Relaxed structures: W10GeSi5

In W10GeSi5, one Si atom in 10 (next to 2 Ge and 8 W) was replaced by Al, Cu or Ga. All runs used one cell of 32 atoms, in which the atoms and the lattice relaxed.

W10GeSi5 (C2), relaxed in r2SCAN:
{"group": "C2", "cell": {"a": 10.851, "b": 9.655, "c": 4.955, "beta": 117.16}, "sites": [["Ge", "2a", 0, 0, 0], ["Si", "2b", 0, 0.0001, 0.5], ["Si", "4c", 0.1679, 0.6679, 0.9181], ["Si", "4c", 0.1679, 0.332, 0.4181], ["W", "2a", 0, 0.5, 0], ["W", "2b", 0, 0.5, 0.5], ["W", "4c", 0.076, 0.7735, 0.3288], ["W", "4c", 0.076, 0.2266, 0.8238], ["W", "4c", 0.2266, 0.076, 0.4792], ["W", "4c", 0.2266, 0.924, 0.9741]]}

W10GeSi5 (C2), relaxed in PBEsol:
{"group": "C2", "cell": {"a": 10.826, "b": 9.633, "c": 4.942, "beta": 117.15}, "sites": [["Ge", "2a", 0, 0, 0], ["Si", "2b", 0, 0, 0.5], ["Si", "4c", 0.1683, 0.6683, 0.9183], ["Si", "4c", 0.1683, 0.3317, 0.4184], ["W", "2a", 0, 0.5, 0], ["W", "2b", 0, 0.5, 0.5], ["W", "4c", 0.0756, 0.7731, 0.3283], ["W", "4c", 0.0757, 0.2269, 0.8234], ["W", "4c", 0.2269, 0.9244, 0.9746], ["W", "4c", 0.2269, 0.0756, 0.4795]]}

W10GeSi5 (C2), relaxed in HSE06:
{"group": "C2", "cell": {"a": 10.83, "b": 9.635, "c": 4.949, "beta": 117.17}, "sites": [["Ge", "2a", 0, 0.9999, 0], ["Si", "2b", 0, 0.0001, 0.5], ["Si", "4c", 0.1678, 0.6678, 0.9182], ["Si", "4c", 0.1678, 0.3321, 0.4182], ["W", "2a", 0, 0.4999, 0], ["W", "2b", 0, 0.5001, 0.5], ["W", "4c", 0.0763, 0.7732, 0.3289], ["W", "4c", 0.0763, 0.2268, 0.8243], ["W", "4c", 0.2269, 0.0762, 0.4792], ["W", "4c", 0.2269, 0.9238, 0.9746]]}

W10GeSi5 (C2), relaxed in HISS:
{"group": "C2", "cell": {"a": 10.788, "b": 9.596, "c": 4.931, "beta": 117.18}, "sites": [["Ge", "2a", 0, 0.9999, 0], ["Si", "2b", 0, 0.0001, 0.5], ["Si", "4c", 0.1676, 0.6676, 0.9183], ["Si", "4c", 0.1676, 0.3323, 0.4184], ["W", "2a", 0, 0.4997, 0], ["W", "2b", 0, 0.5003, 0.5], ["W", "4c", 0.0764, 0.2264, 0.8246], ["W", "4c", 0.0764, 0.7736, 0.329], ["W", "4c", 0.2264, 0.0764, 0.4786], ["W", "4c", 0.2264, 0.9236, 0.9742]]}

Al substituting for Si (next to 2 Ge and 8 W) in W10GeSi5 (C2), 1 in 10, relaxed in r2SCAN:
32
Lattice="4.84 -4.8395 2.4768 4.84 4.8395 -2.4768 0 0.0024 9.9118" pbc="T T T"
Ge 4.84 4.835 -2.462
W 5.584 2.619 -1.246
Si 3.211 -1.622 1.24
W 7.458 -0.743 1.229
W 2.216 0.741 1.232
Si 6.471 1.628 1.237
W 4.103 2.622 1.248
W 4.846 0.001 2.478
Al 9.676 0.001 2.478
W 4.103 -2.62 3.708
Si 6.471 -1.627 3.719
W 2.216 -0.74 3.724
W 7.458 0.744 3.727
Si 3.211 1.623 3.716
W 5.575 2.646 3.734
W 4.84 0.003 4.958
W 5.584 -2.618 6.202
Si 3.216 -1.629 6.192
W 7.486 -0.734 6.209
W 2.2 0.741 6.212
Si 6.462 1.627 6.198
W 4.098 2.643 6.18
Ge 4.84 -4.834 7.418
Si 0.002 0.002 7.434
W 4.835 0.002 7.434
W 4.098 -2.64 8.687
Si 6.462 -1.623 8.669
W 2.2 -0.737 8.655
W 7.486 0.738 8.659
Si 3.216 1.632 8.675
W 4.84 0.001 9.91
W 5.575 -2.642 11.134

Al substituting for Si (next to 2 Ge and 8 W) in W10GeSi5 (C2), 1 in 10, relaxed in PBEsol:
32
Lattice="4.8275 -4.8271 2.4707 4.8275 4.8271 -2.4707 0 0.0025 9.8876" pbc="T T T"
Ge 4.828 4.822 -2.456
W 5.564 2.609 -1.243
Si 3.199 -1.622 1.241
W 7.435 -0.736 1.226
W 2.213 0.734 1.229
Si 6.459 1.628 1.23
W 4.098 2.611 1.244
W 4.836 0.001 2.472
Al 9.651 0.001 2.472
W 4.098 -2.61 3.7
Si 6.459 -1.627 3.714
W 2.213 -0.732 3.715
W 7.435 0.737 3.717
Si 3.199 1.623 3.703
W 5.556 2.637 3.725
W 4.827 0.005 4.946
W 5.564 -2.608 6.187
Si 3.203 -1.629 6.174
W 7.464 -0.728 6.193
W 2.197 0.734 6.197
Si 6.45 1.627 6.186
W 4.092 2.634 6.166
Ge 4.828 -4.821 7.4
Si 0.002 0.002 7.416
W 4.821 0.002 7.416
Si 6.45 -1.623 8.646
W 2.197 -0.73 8.634
W 7.464 0.732 8.638
W 4.092 -2.631 8.666
Si 3.203 1.633 8.657
W 4.827 -0.001 9.886
W 5.556 -2.633 11.107

Al substituting for Si (next to 2 Ge and 8 W) in W10GeSi5 (C2), 1 in 10, relaxed in HSE06:
32
Lattice="4.8296 -4.8288 2.4735 4.8296 4.8288 -2.4735 0 0.0025 9.8989" pbc="T T T"
Ge 4.83 4.824 -2.459
W 5.574 2.611 -1.246
Si 3.204 -1.617 1.237
W 7.439 -0.743 1.226
W 2.213 0.741 1.23
Si 6.457 1.624 1.238
W 4.093 2.614 1.247
W 4.834 0.001 2.475
Al 9.655 0.001 2.475
W 4.093 -2.612 3.702
Si 6.457 -1.623 3.712
W 2.213 -0.74 3.719
W 7.439 0.744 3.724
Si 3.204 1.619 3.713
W 5.565 2.636 3.729
W 4.831 0.002 4.951
W 5.574 -2.61 6.195
Si 3.211 -1.625 6.181
W 7.466 -0.735 6.201
W 2.199 0.74 6.204
Si 6.448 1.623 6.192
W 4.088 2.634 6.173
Ge 4.83 -4.823 7.408
Si 0.002 0.002 7.424
W 4.823 0.002 7.424
W 2.199 -0.737 8.644
W 7.466 0.738 8.648
W 4.088 -2.63 8.676
Si 6.448 -1.619 8.656
Si 3.211 1.629 8.667
W 4.831 0.002 9.897
W 5.565 -2.632 11.12

Al substituting for Si (next to 2 Ge and 8 W) in W10GeSi5 (C2), 1 in 10, relaxed in HISS:
32
Lattice="4.8112 -4.8106 2.4643 4.8112 4.8106 -2.4643 0 0.0015 9.8602" pbc="T T T"
Ge 4.811 4.806 -2.449
W 5.554 2.605 -1.242
Si 3.193 -1.609 1.23
W 7.415 -0.742 1.221
W 2.2 0.74 1.224
Si 6.43 1.615 1.234
W 4.075 2.608 1.243
W 4.813 0 2.465
Al 9.619 0 2.465
W 4.075 -2.607 3.687
Si 6.43 -1.615 3.696
W 2.2 -0.74 3.706
W 7.415 0.743 3.709
Si 3.193 1.61 3.7
W 5.545 2.63 3.713
W 4.814 0.002 4.932
W 4.071 2.627 6.148
W 5.554 -2.605 6.172
Si 3.201 -1.618 6.156
W 7.441 -0.734 6.177
W 2.186 0.738 6.179
Si 6.422 1.614 6.17
Ge 4.811 -4.805 7.38
Si 0.002 0.001 7.395
W 4.804 0.001 7.395
W 4.071 -2.624 8.642
Si 6.422 -1.612 8.621
W 2.186 -0.736 8.612
W 7.441 0.736 8.614
Si 3.201 1.62 8.634
W 4.814 0.001 9.858
W 5.545 -2.627 11.077

Cu substituting for Si (next to 2 Ge and 8 W) in W10GeSi5 (C2), 1 in 10, relaxed in r2SCAN:
32
Lattice="4.836 -4.8375 2.4693 4.836 4.8375 -2.4693 0 -0.0001 9.8769" pbc="T T T"
Ge 4.835 4.826 -2.396
W 5.561 2.601 -1.228
W 7.435 -0.729 1.249
W 2.225 0.721 1.242
Si 6.482 1.644 1.223
W 4.12 2.609 1.225
Si 3.2 -1.636 1.262
W 4.852 0 2.469
Cu 9.669 0 2.469
W 4.12 -2.609 3.714
Si 6.482 -1.644 3.716
W 2.225 -0.721 3.696
W 7.435 0.729 3.69
Si 3.2 1.636 3.676
W 5.565 2.653 3.716
W 4.836 0.015 4.938
Si 3.203 -1.635 6.147
W 5.561 -2.601 6.167
W 7.486 -0.727 6.177
W 2.196 0.734 6.181
Si 6.462 1.627 6.185
W 4.099 2.643 6.167
Ge 4.835 -4.826 7.335
Si 0.001 0 7.408
W 4.821 0 7.408
W 4.099 -2.643 8.649
Si 6.462 -1.627 8.63
W 2.196 -0.734 8.635
W 7.486 0.727 8.639
Si 3.203 1.634 8.668
W 4.836 -0.015 9.877
W 5.565 -2.654 11.099

Cu substituting for Si (next to 2 Ge and 8 W) in W10GeSi5 (C2), 1 in 10, relaxed in PBEsol:
32
Lattice="4.823 -4.8242 2.4636 4.823 4.8242 -2.4636 0 0.0004 9.8553" pbc="T T T"
Ge 4.822 4.813 -2.39
W 5.541 2.592 -1.224
W 7.413 -0.72 1.247
W 2.221 0.715 1.24
Si 6.469 1.644 1.217
W 4.115 2.6 1.22
Si 3.187 -1.636 1.26
W 4.84 0 2.464
Cu 9.643 0 2.464
W 4.115 -2.6 3.708
Si 6.469 -1.644 3.71
W 2.221 -0.714 3.688
W 7.413 0.72 3.68
Si 3.187 1.636 3.668
W 5.543 2.644 3.707
W 4.823 0.017 4.927
Si 3.188 -1.636 6.133
W 5.541 -2.592 6.152
W 7.464 -0.72 6.162
W 2.193 0.726 6.168
Si 6.45 1.628 6.175
W 4.094 2.634 6.155
Ge 4.822 -4.813 7.318
Si 0.001 0 7.391
W 4.806 0 7.391
W 4.094 -2.633 8.628
Si 6.45 -1.627 8.608
W 2.193 -0.725 8.615
W 7.464 0.721 8.621
Si 3.188 1.636 8.65
W 4.823 -0.016 9.856
W 5.543 -2.644 11.076

Cu substituting for Si (next to 2 Ge and 8 W) in W10GeSi5 (C2), 1 in 10, relaxed in HSE06:
32
Lattice="4.8278 -4.8304 2.466 4.8278 4.8304 -2.466 0 -0.0016 9.8609" pbc="T T T"
Ge 4.827 4.819 -2.391
W 5.554 2.592 -1.231
W 7.416 -0.732 1.245
W 2.227 0.723 1.236
Si 6.469 1.64 1.222
W 4.109 2.599 1.227
Si 3.195 -1.632 1.261
W 4.843 0 2.465
Cu 9.652 0 2.465
W 4.109 -2.6 3.704
Si 6.469 -1.641 3.709
W 2.227 -0.723 3.695
W 7.416 0.731 3.685
Si 3.195 1.631 3.67
W 5.561 2.645 3.712
W 4.831 0.016 4.93
Si 3.201 -1.631 6.132
W 5.554 -2.593 6.161
W 7.469 -0.73 6.166
W 2.198 0.737 6.17
Si 6.449 1.621 6.179
W 4.088 2.634 6.155
Ge 4.827 -4.82 7.321
Si 0.002 -0.001 7.396
W 4.808 -0.001 7.396
W 4.088 -2.636 8.636
Si 6.449 -1.623 8.612
W 2.198 -0.739 8.621
W 7.469 0.727 8.625
Si 3.201 1.629 8.659
W 4.831 -0.018 9.861
W 5.561 -2.647 11.08

Ga substituting for Si (next to 2 Ge and 8 W) in W10GeSi5 (C2), 1 in 10, relaxed in r2SCAN:
32
Lattice="4.841 -4.841 2.4758 4.841 4.841 -2.4758 0 0.0025 9.9082" pbc="T T T"
W 5.583 2.612 -1.244
Si 3.211 -1.627 1.245
W 7.451 -0.744 1.232
W 2.225 0.741 1.235
Si 6.474 1.63 1.233
W 4.104 2.614 1.245
W 4.849 0.001 2.477
Ga 9.678 0.001 2.477
W 4.104 -2.613 3.71
Si 6.474 -1.629 3.721
W 2.225 -0.74 3.719
W 7.451 0.745 3.722
Si 3.211 1.628 3.709
W 5.578 2.645 3.731
W 4.84 0.006 4.955
W 5.583 -2.61 6.199
Si 3.215 -1.628 6.186
W 7.485 -0.734 6.203
W 2.201 0.741 6.208
Si 6.465 1.628 6.198
W 4.1 2.643 6.18
Ge 4.842 -4.834 7.43
Si 0.001 0.002 7.431
W 4.835 0.002 7.431
Ge 4.842 4.838 7.433
W 4.1 -2.639 8.682
Si 6.465 -1.624 8.664
W 2.201 -0.737 8.654
W 7.485 0.738 8.659
Si 3.215 1.631 8.676
W 4.84 -0.003 9.907
W 5.578 -2.641 11.131

Ga substituting for Si (next to 2 Ge and 8 W) in W10GeSi5 (C2), 1 in 10, relaxed in PBEsol:
32
Lattice="4.8281 -4.8281 2.4697 4.8281 4.8281 -2.4697 0 0.0027 9.8842" pbc="T T T"
W 5.562 2.603 -1.241
Si 3.199 -1.626 1.247
W 7.429 -0.736 1.23
W 2.221 0.734 1.231
Si 6.461 1.63 1.225
W 4.098 2.605 1.24
W 4.84 0.001 2.471
Ga 9.653 0.001 2.471
W 4.098 -2.604 3.702
Si 6.461 -1.629 3.717
W 2.221 -0.732 3.712
W 7.429 0.737 3.712
Si 3.199 1.627 3.695
W 5.559 2.637 3.722
W 4.827 0.01 4.943
W 5.562 -2.601 6.183
Si 3.202 -1.628 6.167
W 7.463 -0.728 6.188
W 2.198 0.734 6.194
Si 6.452 1.628 6.187
W 4.094 2.634 6.165
Ge 4.829 -4.821 7.411
Si 0.001 0.002 7.413
W 4.819 0.002 7.413
Ge 4.829 4.825 7.415
Si 6.452 -1.624 8.64
W 2.198 -0.73 8.632
W 7.463 0.732 8.638
W 4.094 -2.63 8.661
Si 3.202 1.632 8.659
W 4.827 -0.006 9.883
W 5.559 -2.632 11.104

Ga substituting for Si (next to 2 Ge and 8 W) in W10GeSi5 (C2), 1 in 10, relaxed in HSE06:
32
Lattice="4.8315 -4.8312 2.4725 4.8315 4.8312 -2.4725 0 0.0031 9.896" pbc="T T T"
W 5.573 2.603 -1.244
Si 3.205 -1.623 1.242
W 7.433 -0.744 1.229
W 2.224 0.741 1.232
Si 6.46 1.626 1.232
W 4.094 2.605 1.244
W 4.838 0.001 2.474
Ga 9.659 0.001 2.474
W 4.094 -2.603 3.704
Si 6.46 -1.624 3.716
W 2.224 -0.74 3.716
W 7.433 0.745 3.719
Si 3.205 1.624 3.706
W 5.569 2.636 3.726
W 4.832 0.007 4.949
W 5.573 -2.602 6.192
Si 3.21 -1.624 6.176
W 7.467 -0.734 6.195
W 2.201 0.741 6.201
Si 6.452 1.625 6.193
W 4.091 2.635 6.172
Ge 4.832 -4.824 7.42
Si 0.001 0.002 7.422
W 4.824 0.002 7.422
Ge 4.832 4.829 7.424
W 2.201 -0.737 8.643
W 7.467 0.739 8.649
W 4.091 -2.63 8.672
Si 6.452 -1.62 8.651
Si 3.21 1.628 8.668
W 4.832 -0.003 9.895
W 5.569 -2.631 11.118

Ga substituting for Si (next to 2 Ge and 8 W) in W10GeSi5 (C2), 1 in 10, relaxed in HISS:
32
Lattice="4.8127 -4.8128 2.4634 4.8127 4.8128 -2.4634 0 0.0015 9.8564" pbc="T T T"
W 5.554 2.597 -1.24
Si 3.194 -1.615 1.235
W 7.409 -0.743 1.225
W 2.212 0.741 1.226
Si 6.433 1.617 1.23
W 4.075 2.599 1.238
W 4.816 0 2.464
Ga 9.623 0 2.464
W 4.075 -2.598 3.69
Si 6.433 -1.616 3.698
W 2.212 -0.74 3.703
W 7.409 0.744 3.703
Si 3.194 1.616 3.693
W 5.55 2.629 3.71
W 4.817 0.008 4.929
Si 3.2 -1.616 6.147
W 4.073 2.627 6.148
W 5.554 -2.596 6.168
W 7.441 -0.734 6.171
W 2.188 0.739 6.174
Si 6.425 1.616 6.173
Ge 4.812 -4.807 7.391
Si 0.002 0.001 7.392
W 4.802 0.001 7.392
Ge 4.812 4.809 7.394
W 4.073 -2.625 8.637
Si 6.425 -1.614 8.612
W 2.188 -0.737 8.61
W 7.441 0.736 8.613
Si 3.2 1.618 8.638
W 4.817 -0.006 9.855
W 5.55 -2.626 11.075
